Relaxed structures: Ba2HgBi2

In Ba2HgBi2, a fraction x of the Ba atoms was replaced by Sr. Every composition used one cell of 10 atoms with 4 of these sites, and the atoms and the lattice relaxed.

Ba2HgBi2 (Ibam), relaxed in PBE+D3 (CP2K):
{"group": "Ibam", "cell": {"a": 7.483, "b": 14.71, "c": 7.416}, "sites": [["Ba", "8j", 0.2087, 0.1328, 0.5], ["Bi", "8j", 0.2247, 0.377, 0.5], ["Hg", "4b", 0, 0.5, 0.25]]}

Ba3SrHg2Bi4 (Cm), relaxed in PBE+D3 (CP2K):
{"group": "Cm", "cell": {"a": 16.286, "b": 7.358, "c": 7.425, "beta": 116.75}, "sites": [["Ba", "2a", 0.1324, 0.5, 0.9259], ["Ba", "2a", 0.133, 0, 0.3416], ["Ba", "2a", 0.3663, 0, 0.0734], ["Bi", "2a", 0.1197, 0, 0.8488], ["Bi", "2a", 0.1302, 0.5, 0.4103], ["Bi", "2a", 0.3754, 0, 0.6022], ["Bi", "2a", 0.3764, 0.5, 0.142], ["Hg", "4b", 0.4981, 0.2508, 0.4983], ["Sr", "2a", 0.3705, 0.5, 0.6592]]}

BaSrHgBi2 (Ima2), relaxed in PBE+D3 (CP2K):
{"group": "Ima2", "cell": {"a": 7.3, "b": 14.357, "c": 7.364}, "sites": [["Ba", "4b", 0.25, 0.1336, 0.0426], ["Bi", "4b", 0.25, 0.1213, 0.5183], ["Bi", "4b", 0.25, 0.6305, 0.48], ["Hg", "4a", 0, 0, 0.7494], ["Sr", "4b", 0.25, 0.6293, 0.9598]]}

BaSr3Hg2Bi4 (Cm), relaxed in PBE+D3 (CP2K):
{"group": "Cm", "cell": {"a": 15.935, "b": 7.213, "c": 7.297, "beta": 116.93}, "sites": [["Ba", "2a", 0.1329, 0.5, 0.9288], ["Bi", "2a", 0.1279, 0, 0.8609], ["Bi", "2a", 0.1295, 0.5, 0.4051], ["Bi", "2a", 0.3675, 0, 0.6006], ["Bi", "2a", 0.3778, 0.5, 0.1341], ["Hg", "4b", 0.4978, 0.2509, 0.4972], ["Sr", "2a", 0.1292, 0, 0.3388], ["Sr", "2a", 0.3699, 0.5, 0.6588], ["Sr", "2a", 0.3699, 0, 0.0784]]}

Sr2HgBi2 (Ibam), relaxed in PBE+D3 (CP2K):
{"group": "Ibam", "cell": {"a": 7.212, "b": 14.065, "c": 7.132}, "sites": [["Bi", "8j", 0.2367, 0.37, 0.5], ["Hg", "4b", 0, 0.5, 0.25], ["Sr", "8j", 0.2093, 0.1298, 0.5]]}
